Relaxed structures: GdAl2

In GdAl2, every Gd atom was replaced by Sc, La or Er. Each began in the structure of GdAl2, and the atoms and the lattice relaxed within its symmetry.

ErAl2 (Fd-3m), spin-polarized, relaxed in PBEsol (VASP):
{"group": "Fd-3m", "origin": 2, "cell": {"a": 7.792}, "sites": [["Al", "16c", 0, 0, 0], ["Er", "8b", 0.125, 0.125, 0.625]]}

LaAl2 (Fd-3m), held on the lattice of GdAl2, relaxed in PBEsol (VASP):
{"group": "Fd-3m", "origin": 2, "cell": {"a": 7.831}, "sites": [["Al", "16c", 0, 0, 0], ["La", "8b", 0.125, 0.125, 0.625]]}
